Relaxed structures from a DFT study of interstitial Al in GaN (P63mc)

They can include metastable forms and reference structures, such as a clean host or a free molecule. Learned potentials proposed many of the starting structures, and made any amorphous part.

A periodic cell (AlGa36N36, charge +3), relaxed in r2SCAN:
73
Lattice="9.5516 0 0 4.7758 8.2719 0 0 0 10.3689" pbc="T T T"
Ga 3.205 1.849 0.012
Ga 6.365 1.847 0.012
Ga 4.783 4.585 0.013
Al 14.319 8.265 1.097
N 9.555 1.724 1.895
N 7.953 4.588 1.94
N 11.152 4.588 1.942
N 6.272 7.409 1.893
N 9.552 7.359 1.941
N 12.827 7.402 1.898
N 3.206 1.848 1.956
N 6.348 1.85 1.957
N 4.779 4.566 1.956
Ga 4.777 0.925 2.616
Ga 3.192 3.67 2.616
Ga 6.363 3.67 2.619
Ga 9.552 3.681 2.583
Ga 7.968 6.427 2.583
Ga 11.135 6.426 2.586
Ga 1.713 0.986 2.722
Ga 7.837 0.986 2.727
Ga 4.777 6.289 2.726
N 9.559 3.66 4.515
N 7.95 6.446 4.514
N 11.166 6.445 4.517
N 1.605 0.924 4.605
N 4.783 0.932 4.552
N 7.96 0.925 4.608
N 3.2 3.674 4.553
N 6.365 3.673 4.556
N 4.782 6.428 4.608
Ga 7.959 4.594 5.148
Ga 11.158 4.593 5.149
Ga 9.558 7.365 5.148
Ga 9.559 1.85 5.218
Ga 3.21 1.852 5.228
Ga 6.355 1.851 5.232
Ga 4.782 4.575 5.233
Ga 6.382 7.35 5.218
Ga 12.735 7.35 5.221
N 7.955 4.589 7.093
N 11.153 4.588 7.094
N 9.553 7.359 7.093
N 3.188 1.837 7.172
N 6.372 1.835 7.177
N 9.554 1.843 7.171
N 4.779 4.595 7.178
N 6.376 7.347 7.171
N 12.732 7.347 7.176
Ga 9.553 3.713 7.705
Ga 7.995 6.412 7.704
Ga 11.111 6.412 7.703
Ga 1.599 0.919 7.76
Ga 4.779 0.909 7.779
Ga 7.962 0.919 7.766
Ga 3.18 3.678 7.779
Ga 6.378 3.678 7.779
Ga 4.779 6.43 7.768
N 4.785 0.915 9.736
N 3.187 3.682 9.736
N 6.378 3.68 9.736
N 9.556 3.772 9.669
N 8.045 6.386 9.669
N 11.069 6.388 9.667
N 1.563 0.9 9.778
N 8.017 0.892 9.794
N 4.784 6.492 9.793
Ga 9.567 2.021 10.182
Ga 6.535 7.271 10.183
Ga 12.581 7.261 10.179
Ga 7.953 4.59 10.367
Ga 11.16 4.59 10.367
Ga 9.557 7.367 10.366

A periodic cell (AlGa36N36, charge +1), relaxed in r2SCAN:
73
Lattice="9.5516 0 0 4.7758 8.2719 0 0 0 10.3689" pbc="T T T"
Al 0.016 0.018 1.395
N 3.226 1.859 1.922
N 6.353 1.859 1.921
N 4.79 4.566 1.921
N 7.972 4.596 1.927
N 11.157 4.596 1.925
N 9.565 7.355 1.925
N 9.57 1.775 2.034
N 6.324 7.396 2.014
N 12.809 7.392 2.001
Ga 4.788 0.915 2.572
Ga 3.193 3.682 2.574
Ga 6.384 3.682 2.576
Ga 9.566 3.694 2.587
Ga 7.986 6.429 2.584
Ga 11.143 6.427 2.582
Ga 4.786 6.249 2.746
Ga 1.773 1.019 2.757
Ga 7.805 1.017 2.753
N 4.793 0.918 4.512
N 3.197 3.684 4.514
N 6.386 3.683 4.516
N 9.568 3.69 4.528
N 7.982 6.435 4.524
N 11.154 6.436 4.523
N 1.633 0.938 4.621
N 7.952 0.938 4.618
N 4.793 6.413 4.614
Ga 3.244 1.866 5.202
Ga 6.342 1.867 5.202
Ga 9.57 1.869 5.188
Ga 4.793 4.555 5.2
Ga 7.974 4.601 5.173
Ga 11.162 4.602 5.172
Ga 6.408 7.346 5.186
Ga 12.731 7.346 5.184
Ga 9.569 7.359 5.172
N 9.566 1.847 7.115
N 3.23 1.858 7.109
N 6.352 1.857 7.111
N 4.79 4.56 7.107
N 7.969 4.595 7.12
N 11.158 4.594 7.119
N 6.389 7.348 7.112
N 12.74 7.346 7.11
N 9.563 7.358 7.121
Ga 1.637 0.934 7.68
Ga 7.945 0.933 7.678
Ga 9.562 3.687 7.742
Ga 4.789 6.401 7.678
Ga 7.981 6.429 7.744
Ga 11.146 6.43 7.742
Ga 4.79 0.921 7.771
Ga 3.197 3.677 7.769
Ga 6.381 3.677 7.771
N 1.69 0.969 9.598
N 7.898 0.965 9.597
N 4.79 6.346 9.595
N 4.794 0.922 9.718
N 3.199 3.683 9.716
N 6.387 3.683 9.719
N 9.567 3.682 9.707
N 7.975 6.438 9.709
N 11.158 6.436 9.707
Ga 9.573 1.827 10.15
Ga 6.369 7.366 10.165
Ga 12.764 7.361 10.158
Ga 3.217 1.852 10.322
Ga 6.372 1.851 10.321
Ga 4.792 4.584 10.321
Ga 7.97 4.597 10.342
Ga 11.167 4.596 10.339
Ga 9.568 7.365 10.34

A periodic cell (AlGa36N36, charge +1, atomic moments summing to 1.3 μB), relaxed in r2SCAN:
73
Lattice="9.5516 0 0 4.7758 8.2719 0 0 0 10.3689" pbc="T T T"
Al 0.015 0.003 1.385
N 3.23 1.861 1.929
N 6.349 1.864 1.929
N 4.791 4.564 1.932
N 7.969 4.599 1.941
N 11.161 4.599 1.941
N 9.566 7.364 1.941
N 9.568 1.773 1.982
N 6.324 7.395 1.986
N 12.81 7.394 1.983
Ga 4.79 0.925 2.59
Ga 3.198 3.68 2.59
Ga 6.382 3.681 2.592
Ga 9.565 3.694 2.588
Ga 7.987 6.431 2.587
Ga 11.143 6.431 2.587
Ga 1.773 1.022 2.76
Ga 7.807 1.023 2.76
Ga 4.79 6.245 2.761
N 4.792 0.928 4.532
N 3.201 3.684 4.531
N 6.382 3.684 4.533
N 9.568 3.679 4.528
N 7.972 6.444 4.526
N 11.164 6.443 4.526
N 1.623 0.934 4.631
N 7.96 0.935 4.632
N 4.792 6.422 4.631
Ga 3.235 1.867 5.215
Ga 6.349 1.867 5.215
Ga 9.568 1.868 5.212
Ga 4.791 4.561 5.219
Ga 7.974 4.601 5.169
Ga 11.163 4.601 5.17
Ga 6.403 7.349 5.212
Ga 12.734 7.349 5.212
Ga 9.569 7.365 5.167
N 3.218 1.855 7.137
N 6.361 1.856 7.136
N 9.565 1.854 7.149
N 4.789 4.578 7.141
N 7.97 4.598 7.115
N 11.161 4.598 7.116
N 6.391 7.351 7.147
N 9.566 7.361 7.113
N 12.741 7.352 7.148
Ga 1.626 0.934 7.714
Ga 7.952 0.936 7.714
Ga 9.565 3.704 7.749
Ga 4.79 6.417 7.721
Ga 7.994 6.426 7.747
Ga 11.138 6.427 7.748
Ga 4.789 0.919 7.775
Ga 3.193 3.684 7.779
Ga 6.385 3.684 7.777
N 4.793 0.92 9.722
N 1.664 0.956 9.661
N 7.92 0.956 9.661
N 3.194 3.689 9.727
N 6.388 3.687 9.725
N 9.566 3.709 9.71
N 4.792 6.386 9.67
N 8.002 6.424 9.708
N 11.136 6.427 9.709
Ga 9.568 1.877 10.179
Ga 6.421 7.344 10.18
Ga 12.717 7.345 10.178
Ga 3.221 1.858 10.341
Ga 6.364 1.857 10.341
Ga 4.792 4.584 10.343
Ga 7.969 4.598 10.361
Ga 11.163 4.6 10.36
Ga 9.568 7.367 10.359

A periodic cell (AlGa36N36, charge +2, atomic moments summing to 0.7 μB), relaxed in r2SCAN:
73
Lattice="9.5516 0 0 4.7758 8.2719 0 0 0 10.3689" pbc="T T T"
Al 0.011 0.005 1.357
N 3.224 1.857 1.921
N 6.353 1.857 1.922
N 4.79 4.565 1.921
N 7.969 4.596 1.928
N 11.16 4.595 1.924
N 9.564 7.358 1.925
N 9.568 1.759 1.97
N 6.311 7.4 1.964
N 12.817 7.395 1.956
Ga 4.788 0.919 2.578
Ga 3.196 3.679 2.578
Ga 6.381 3.679 2.58
Ga 9.565 3.691 2.572
Ga 7.983 6.431 2.572
Ga 11.143 6.427 2.57
Ga 7.808 1.013 2.748
Ga 4.785 6.249 2.746
Ga 1.768 1.016 2.751
N 4.794 0.926 4.519
N 3.204 3.682 4.519
N 6.385 3.682 4.521
N 9.569 3.678 4.51
N 7.974 6.441 4.509
N 11.165 6.441 4.506
N 1.626 0.935 4.621
N 7.961 0.935 4.619
N 4.795 6.42 4.617
Ga 3.239 1.865 5.211
Ga 6.349 1.865 5.211
Ga 9.569 1.869 5.2
Ga 4.794 4.56 5.21
Ga 7.975 4.601 5.157
Ga 11.164 4.6 5.155
Ga 6.407 7.347 5.199
Ga 12.733 7.346 5.196
Ga 9.57 7.362 5.155
N 9.564 1.848 7.135
N 3.217 1.851 7.131
N 6.36 1.851 7.133
N 4.789 4.572 7.131
N 7.967 4.594 7.103
N 11.161 4.594 7.101
N 6.388 7.35 7.134
N 12.742 7.349 7.131
N 9.564 7.36 7.102
Ga 1.625 0.931 7.707
Ga 7.953 0.93 7.705
Ga 9.564 3.7 7.724
Ga 4.789 6.412 7.704
Ga 7.992 6.424 7.726
Ga 11.137 6.425 7.723
Ga 4.788 0.916 7.769
Ga 3.192 3.68 7.768
Ga 6.385 3.68 7.77
N 1.649 0.948 9.661
N 4.794 0.92 9.719
N 7.939 0.945 9.66
N 3.198 3.685 9.717
N 6.39 3.683 9.719
N 9.566 3.72 9.688
N 4.794 6.39 9.657
N 8.007 6.419 9.69
N 11.128 6.42 9.687
Ga 12.707 7.327 10.147
Ga 9.572 1.897 10.15
Ga 6.43 7.333 10.155
Ga 3.217 1.854 10.33
Ga 6.372 1.851 10.331
Ga 4.794 4.582 10.33
Ga 7.969 4.597 10.346
Ga 11.167 4.597 10.341
Ga 9.569 7.366 10.342

A periodic cell (AlGa36N36, charge +3), relaxed in r2SCAN:
73
Lattice="9.5516 0 0 4.7758 8.2719 0 0 0 10.3689" pbc="T T T"
Ga 6.379 1.857 0.014
Ga 9.463 7.252 0.195
Ga 12.843 7.255 0.189
N 3.2 1.782 1.887
N 6.372 1.812 1.938
N 9.544 1.783 1.888
N 4.786 4.566 1.925
N 7.957 4.567 1.924
N 6.372 7.307 1.936
N 11.148 4.553 1.958
N 9.546 7.314 2.095
N 12.751 7.314 2.091
Ga 1.596 0.874 2.539
Ga 3.212 3.625 2.519
Ga 9.532 3.626 2.519
Ga 4.781 0.919 2.583
Ga 7.963 0.919 2.582
Ga 6.372 3.658 2.575
Ga 4.819 6.375 2.615
Ga 7.925 6.376 2.617
Ga 11.15 6.367 2.63
N 1.6 0.891 4.498
N 4.788 0.94 4.532
N 7.964 0.942 4.531
N 3.235 3.629 4.466
N 9.517 3.632 4.466
N 6.377 3.68 4.526
N 4.806 6.406 4.563
N 7.95 6.41 4.563
N 11.155 6.385 4.727
Ga 11.152 4.371 5.032
Ga 3.172 1.823 5.125
Ga 9.58 1.825 5.125
Ga 6.376 1.862 5.143
Ga 9.472 7.408 5.067
Ga 12.835 7.408 5.061
Ga 4.785 4.568 5.175
Ga 7.966 4.571 5.176
Ga 6.377 7.342 5.196
Al 11.152 6.277 6.701
N 11.147 4.509 7.014
N 3.136 1.854 7.077
N 6.37 1.853 7.105
N 9.604 1.853 7.079
N 4.762 4.592 7.123
N 7.98 4.593 7.124
N 6.373 7.331 7.144
N 9.658 7.344 7.154
N 12.639 7.349 7.151
Ga 4.698 1.036 7.646
Ga 8.043 1.034 7.648
Ga 1.595 0.891 7.76
Ga 3.174 3.687 7.756
Ga 6.371 3.705 7.763
Ga 9.567 3.687 7.757
Ga 4.76 6.415 7.79
Ga 7.984 6.414 7.792
Ga 11.146 7.757 8.664
N 4.875 0.786 9.648
N 7.883 0.791 9.648
N 1.602 0.871 9.697
N 3.198 3.631 9.698
N 6.377 3.647 9.701
N 9.559 3.632 9.699
N 4.784 6.396 9.732
N 7.971 6.397 9.734
N 11.153 6.44 9.964
Ga 3.19 1.79 10.318
Ga 9.565 1.791 10.319
Ga 11.154 4.542 10.353
Ga 4.791 4.555 10.351
Ga 7.963 4.554 10.351
Ga 6.377 7.309 10.358

A periodic cell (AlGa36N36, charge +3), relaxed in r2SCAN:
73
Lattice="9.5516 0 0 4.7758 8.2719 0 0 0 10.3689" pbc="T T T"
Ga 3.205 1.846 0.016
Ga 7.98 4.628 0.001
Ga 6.399 7.388 0.012
Ga 9.563 7.385 0.016
Ga 3.185 5.48 1.038
N 12.749 7.293 1.842
N 6.373 1.847 1.938
N 9.569 1.847 1.939
N 4.731 4.647 1.918
N 7.973 4.615 1.944
N 11.212 4.64 1.926
N 3.198 1.826 1.959
N 6.401 7.378 1.955
N 9.543 7.379 1.956
Ga 1.609 0.929 2.614
Ga 4.784 0.929 2.616
Ga 7.971 0.956 2.582
Ga 6.4 3.676 2.59
Ga 9.548 3.678 2.589
Ga 7.97 6.454 2.614
Ga 3.199 3.544 2.737
Ga 4.896 6.521 2.71
Ga 11.042 6.52 2.716
N 7.979 0.921 4.511
N 6.375 3.701 4.521
N 9.584 3.701 4.521
N 1.619 0.933 4.552
N 4.788 0.933 4.554
N 3.204 3.687 4.617
N 4.797 6.458 4.596
N 7.979 6.462 4.551
N 11.159 6.458 4.6
Ga 3.203 1.832 5.23
Ga 6.382 1.85 5.156
Ga 9.577 1.849 5.154
Ga 4.806 4.614 5.214
Ga 7.979 4.624 5.151
Ga 11.153 4.612 5.214
Ga 6.404 7.381 5.223
Ga 9.553 7.382 5.225
Ga 12.755 7.383 5.21
N 6.38 1.845 7.102
N 9.571 1.843 7.099
N 7.974 4.622 7.093
N 3.199 1.853 7.174
N 4.8 4.611 7.171
N 11.151 4.61 7.174
N 6.383 7.369 7.171
N 9.569 7.367 7.174
N 12.751 7.376 7.158
Ga 7.975 0.963 7.724
Ga 6.418 3.672 7.7
Ga 9.53 3.67 7.695
Ga 1.601 0.939 7.78
Ga 4.797 0.938 7.779
Ga 3.201 3.691 7.753
Ga 7.975 6.442 7.777
Ga 4.79 6.459 7.76
Ga 11.164 6.457 7.759
N 1.609 0.948 9.735
N 4.797 0.943 9.734
N 7.976 0.979 9.688
N 6.475 3.644 9.664
N 9.482 3.642 9.66
N 7.982 6.448 9.736
N 3.207 3.745 9.777
N 4.729 6.467 9.779
N 11.243 6.454 9.792
Ga 4.974 4.544 10.17
Ga 10.988 4.529 10.153
Al 12.759 7.54 10.21
Ga 6.382 1.843 10.361
Ga 9.571 1.841 10.363

A periodic cell (AlGa36N36, charge +1), relaxed in r2SCAN:
73
Lattice="9.5516 0 0 4.7758 8.2719 0 0 0 10.3689" pbc="T T T"
Ga 9.563 1.641 1.085
N 3.144 1.817 1.922
N 6.39 1.82 1.92
N 4.768 4.591 1.921
N 7.976 4.568 1.925
N 11.112 4.566 1.92
N 9.544 7.341 1.916
N 6.359 7.385 1.929
N 12.73 7.386 1.922
Ga 4.769 0.907 2.525
Ga 3.176 3.669 2.549
Ga 4.767 6.431 2.548
Ga 7.955 6.421 2.534
Ga 11.133 6.421 2.531
Ga 6.361 3.671 2.551
Ga 1.731 0.836 2.826
Ga 7.81 0.844 2.815
Ga 9.544 3.8 2.771
N 9.546 1.833 2.88
N 4.772 0.908 4.474
N 3.182 3.679 4.496
N 6.36 3.677 4.5
N 4.771 6.426 4.495
N 7.959 6.431 4.484
N 11.137 6.432 4.481
N 1.675 0.868 4.748
N 7.872 0.87 4.737
N 9.549 3.765 4.713
Ga 9.548 1.839 5.066
Ga 9.549 7.349 5.139
Ga 3.257 1.871 5.179
Ga 6.289 1.868 5.179
Ga 4.771 4.593 5.151
Ga 7.906 4.631 5.175
Ga 11.189 4.633 5.177
Ga 6.371 7.268 5.18
Ga 12.723 7.272 5.178
N 3.243 1.869 7.096
N 6.293 1.869 7.096
N 4.767 4.588 7.107
N 7.897 4.617 7.103
N 11.188 4.615 7.104
N 6.362 7.265 7.098
N 9.542 7.346 7.107
N 12.728 7.268 7.097
N 9.544 1.822 7.248
Ga 1.719 0.834 7.541
Ga 7.818 0.836 7.546
Ga 9.542 3.802 7.575
Ga 4.768 0.908 7.784
Ga 3.193 3.677 7.773
Ga 6.342 3.679 7.772
Ga 4.768 6.406 7.773
Ga 7.958 6.423 7.783
Ga 11.131 6.425 7.778
Al 9.548 1.812 9.242
N 1.651 0.882 9.491
N 7.897 0.883 9.497
N 9.55 3.688 9.543
N 4.773 0.91 9.726
N 3.181 3.667 9.72
N 6.364 3.668 9.718
N 4.772 6.436 9.721
N 7.96 6.415 9.724
N 11.135 6.416 9.721
Ga 3.151 1.816 10.309
Ga 6.394 1.817 10.311
Ga 4.772 4.592 10.348
Ga 7.983 4.556 10.321
Ga 11.113 4.559 10.317
Ga 9.548 7.343 10.342
Ga 6.369 7.378 10.309
Ga 12.725 7.378 10.308

A periodic cell (AlGa36N36, charge +3), relaxed in r2SCAN:
73
Lattice="9.5516 0 0 4.7758 8.2719 0 0 0 10.3689" pbc="T T T"
Ga 3.159 1.836 0.02
Ga 6.384 1.835 0.019
Ga 9.55 0.501 0.888
N 4.769 4.601 1.929
N 7.948 4.619 1.924
N 11.14 4.619 1.924
N 9.545 7.379 1.922
N 6.271 7.464 1.876
N 12.814 7.46 1.876
N 3.174 1.854 1.961
N 6.361 1.855 1.96
N 9.544 1.814 2.195
Ga 7.957 6.46 2.546
Ga 11.133 6.461 2.547
Ga 4.768 0.941 2.586
Ga 3.182 3.696 2.581
Ga 6.354 3.696 2.582
Ga 9.544 3.713 2.582
Ga 4.767 6.394 2.608
Ga 1.682 0.997 2.787
Ga 7.853 0.996 2.784
N 4.773 0.938 4.53
N 3.189 3.683 4.523
N 6.358 3.684 4.524
N 4.774 6.44 4.534
N 7.944 6.468 4.485
N 11.154 6.467 4.485
N 9.549 3.701 4.555
N 1.599 0.934 4.688
N 7.944 0.935 4.686
Ga 7.932 4.626 5.116
Ga 11.166 4.625 5.116
Ga 9.55 7.374 5.137
Ga 3.221 1.872 5.207
Ga 6.323 1.873 5.206
Ga 9.547 1.885 5.214
Ga 4.773 4.594 5.171
Ga 6.364 7.331 5.182
Ga 12.734 7.332 5.181
N 4.766 4.571 7.122
N 7.907 4.623 7.062
N 11.178 4.621 7.062
N 6.355 7.309 7.131
N 12.735 7.31 7.13
N 9.545 7.362 7.095
N 3.195 1.841 7.155
N 6.338 1.845 7.154
N 9.543 1.869 7.318
Ga 9.542 3.884 7.628
Ga 1.671 0.845 7.653
Ga 7.863 0.847 7.65
Ga 4.768 6.387 7.747
Ga 7.974 6.43 7.723
Ga 11.117 6.429 7.722
Ga 4.768 0.912 7.794
Ga 3.176 3.68 7.77
Ga 6.357 3.682 7.769
Al 9.545 1.973 9.29
N 9.548 3.74 9.609
N 1.486 0.906 9.746
N 4.771 0.92 9.742
N 8.059 0.902 9.747
N 3.165 3.656 9.719
N 6.382 3.656 9.718
N 4.776 6.396 9.706
N 8.009 6.396 9.675
N 11.095 6.398 9.676
Ga 6.447 7.215 10.246
Ga 12.656 7.216 10.248
Ga 7.968 4.563 10.35
Ga 11.129 4.563 10.349
Ga 4.773 4.543 10.358
Ga 9.551 7.359 10.353

A periodic cell (AlGa36N36, charge +2, atomic moments summing to 0.8 μB), relaxed in r2SCAN:
73
Lattice="9.5516 0 0 4.7758 8.2719 0 0 0 10.3689" pbc="T T T"
Ga 3.165 1.846 0
Ga 9.555 0.578 0.893
N 6.363 1.845 1.95
N 4.77 4.599 1.923
N 7.96 4.596 1.926
N 11.131 4.596 1.925
N 6.352 7.404 1.94
N 9.546 7.358 1.931
N 12.739 7.405 1.936
N 3.177 1.844 1.951
N 9.548 1.813 2.267
Ga 4.771 0.92 2.571
Ga 3.181 3.689 2.569
Ga 6.359 3.689 2.569
Ga 9.546 3.701 2.6
Ga 4.768 6.409 2.59
Ga 7.97 6.434 2.57
Ga 11.123 6.433 2.569
Ga 1.697 0.953 2.782
Ga 7.844 0.954 2.779
N 4.773 0.927 4.519
N 3.184 3.682 4.512
N 6.361 3.683 4.513
N 4.773 6.439 4.526
N 11.139 6.449 4.511
N 7.959 6.451 4.513
N 9.548 3.696 4.577
N 1.608 0.925 4.688
N 7.936 0.926 4.686
Ga 7.933 4.619 5.133
Ga 11.163 4.617 5.134
Ga 3.227 1.872 5.194
Ga 6.318 1.873 5.193
Ga 9.547 1.87 5.205
Ga 4.772 4.594 5.154
Ga 6.369 7.319 5.177
Ga 12.728 7.319 5.175
Ga 9.55 7.368 5.157
N 3.212 1.856 7.129
N 6.32 1.86 7.128
N 4.766 4.578 7.101
N 7.904 4.632 7.077
N 11.179 4.628 7.077
N 6.356 7.315 7.12
N 12.732 7.315 7.117
N 9.545 7.362 7.117
N 9.541 1.874 7.296
Ga 1.689 0.857 7.639
Ga 7.842 0.857 7.638
Ga 9.54 3.879 7.625
Ga 4.767 6.394 7.741
Ga 4.767 0.918 7.794
Ga 3.183 3.686 7.767
Ga 6.349 3.688 7.767
Ga 7.961 6.439 7.751
Ga 11.128 6.438 7.751
Al 9.543 1.962 9.269
N 9.548 3.739 9.607
N 4.77 0.922 9.74
N 7.989 0.948 9.659
N 1.549 0.953 9.664
N 3.168 3.667 9.713
N 6.378 3.668 9.713
N 4.774 6.368 9.676
N 7.976 6.423 9.7
N 11.123 6.424 9.701
Ga 4.772 4.554 10.348
Ga 7.967 4.577 10.348
Ga 11.131 4.577 10.346
Ga 6.391 7.269 10.284
Ga 12.708 7.271 10.284
Ga 6.377 1.845 10.367
Ga 9.55 7.358 10.362

A periodic cell (AlGa70N70, charge +3), relaxed in r2SCAN:
141
Lattice="9.5516 5.5146 -5.1844 3.1839 11.0292 5.1844 11.1435 -2.7573 5.1844" pbc="T T T"
Al 9.541 5.511 -4.081
N 8.054 4.651 -3.298
N 11.04 4.658 -3.3
N 9.553 7.234 -3.3
Ga 6.357 3.672 -2.604
Ga 9.55 3.522 -2.472
Ga 7.824 6.511 -2.471
Ga 11.279 6.513 -2.471
N 6.384 3.686 -0.668
N 12.722 3.693 -0.669
N 9.56 9.17 -0.669
N 1.554 0.897 -0.592
N 9.554 3.671 -0.594
N 15.921 3.674 -0.638
N 7.957 6.438 -0.594
N 11.159 6.442 -0.591
N 14.334 6.439 -0.636
N 12.744 9.193 -0.636
N 11.143 11.95 -0.638
Ga 6.372 1.844 -0.003
Ga 9.538 1.811 0.024
Ga 12.726 1.848 -0.015
Ga 3.205 1.851 0.011
Ga 4.783 4.597 -0.003
Ga 7.951 4.591 0.033
Ga 11.154 4.596 0.036
Ga 14.323 4.607 0
Ga 17.49 4.605 0.015
Ga 6.338 7.356 0.025
Ga 9.558 7.362 0.036
Ga 12.77 7.372 0.044
Ga 15.922 7.358 0.013
Ga 7.964 10.097 -0.015
Ga 11.151 10.1 0
Ga 14.333 10.11 0.013
Ga 12.733 12.844 0.014
N 4.76 -0.906 1.948
N 6.381 1.844 1.947
N 15.936 1.842 1.943
N 12.755 1.858 1.935
N 1.594 4.576 1.948
N 4.787 4.606 1.947
N 14.317 4.606 1.948
N 19.107 7.324 1.947
N 7.986 10.119 1.935
N 11.146 10.098 1.948
N 9.563 12.881 1.942
N 15.896 12.887 1.947
N 9.542 1.846 1.957
N 3.223 1.862 1.956
N 7.955 4.594 1.96
N 11.139 4.598 1.968
N 17.471 4.614 1.961
N 6.368 7.343 1.957
N 9.551 7.35 1.968
N 12.739 7.356 1.979
N 15.916 7.359 1.963
N 14.331 10.106 1.963
N 17.508 10.11 1.958
N 12.73 12.825 1.96
Ga 11.153 0.968 2.535
Ga 6.414 9.176 2.535
Ga 4.813 0.929 2.605
Ga 7.961 0.92 2.598
Ga 14.33 0.921 2.586
Ga 3.21 3.705 2.605
Ga 6.368 3.678 2.603
Ga 9.544 3.684 2.598
Ga 12.736 3.69 2.597
Ga 15.878 3.679 2.599
Ga 4.776 6.436 2.598
Ga 7.962 6.425 2.598
Ga 11.148 6.438 2.61
Ga 14.329 6.44 2.609
Ga 20.7 6.442 2.579
Ga 17.491 6.458 2.608
Ga 9.562 9.187 2.597
Ga 12.741 9.191 2.608
Ga 15.919 9.192 2.604
Ga 19.096 9.182 2.586
Ga 11.124 11.914 2.599
Ga 14.337 11.92 2.608
Ga 17.498 11.949 2.586
Ga 7.962 11.951 2.585
Ga 15.928 14.707 2.579
N 14.328 0.913 4.54
N 11.152 1.044 4.497
N 6.368 3.676 4.55
N 9.544 3.689 4.543
N 12.748 3.696 4.546
N 15.911 3.673 4.546
N 7.967 6.42 4.543
N 6.479 9.136 4.497
N 9.575 9.191 4.546
N 19.086 9.168 4.537
N 11.136 11.942 4.546
N 17.484 11.944 4.537
N 20.581 11.882 4.491
N 7.955 11.951 4.54
N 9.599 -1.867 4.605
N 7.967 0.91 4.551
N 4.772 6.443 4.55
N 11.145 6.434 4.561
N 14.333 6.439 4.566
N 17.508 6.425 4.558
N 3.183 9.244 4.604
N 12.743 9.192 4.566
N 15.916 9.189 4.562
N 14.319 11.95 4.557
Ga 11.15 -0.717 4.996
Ga 4.953 10.015 4.997
Ga 22.105 12.762 4.991
Ga 9.522 1.878 5.182
Ga 12.776 1.884 5.184
Ga 7.957 4.594 5.191
Ga 11.142 4.593 5.174
Ga 14.328 4.609 5.197
Ga 6.388 7.308 5.181
Ga 9.548 7.353 5.175
Ga 12.734 7.353 5.19
Ga 15.92 7.357 5.193
Ga 8.019 10.122 5.184
Ga 11.155 10.105 5.197
Ga 14.331 10.109 5.193
Ga 17.505 10.107 5.179
Ga 20.668 10.055 5.177
Ga 19.042 12.872 5.177
N 11.137 4.572 7.124
N 9.527 7.361 7.124
N 17.509 10.11 7.143
N 14.323 4.6 7.159
N 12.723 7.347 7.169
N 15.929 7.348 7.169
N 11.144 10.105 7.159
N 14.327 10.122 7.169
Ga 11.095 6.407 7.71
Ga 12.727 3.673 7.777
Ga 14.325 6.433 7.764
Ga 9.544 9.188 7.777
Ga 12.733 9.19 7.764
Ga 15.923 9.194 7.757
